Relaxed structures: ZnS

In ZnS, a fraction x of the Zn atoms was replaced by Cd. Every composition used one cell of 8 atoms with 4 of these sites, and the atoms and the lattice relaxed.

Zn3CdS4 (P-43m), relaxed in LDA (VASP):
{"group": "P-43m", "cell": {"a": 5.421}, "sites": [["Cd", "1a", 0, 0, 0], ["S", "4e", 0.2627, 0.2627, 0.2627], ["Zn", "3c", 0, 0.5, 0.5]]}

ZnCd3S4 (P-43m), relaxed in LDA (VASP):
{"group": "P-43m", "cell": {"a": 5.653}, "sites": [["Cd", "3c", 0, 0.5, 0.5], ["S", "4e", 0.2365, 0.2365, 0.2365], ["Zn", "1a", 0, 0, 0]]}

CdS (F-43m), relaxed in LDA (VASP):
{"group": "F-43m", "cell": {"a": 5.773}, "sites": [["Cd", "4a", 0, 0, 0], ["S", "4c", 0.25, 0.25, 0.25]]}
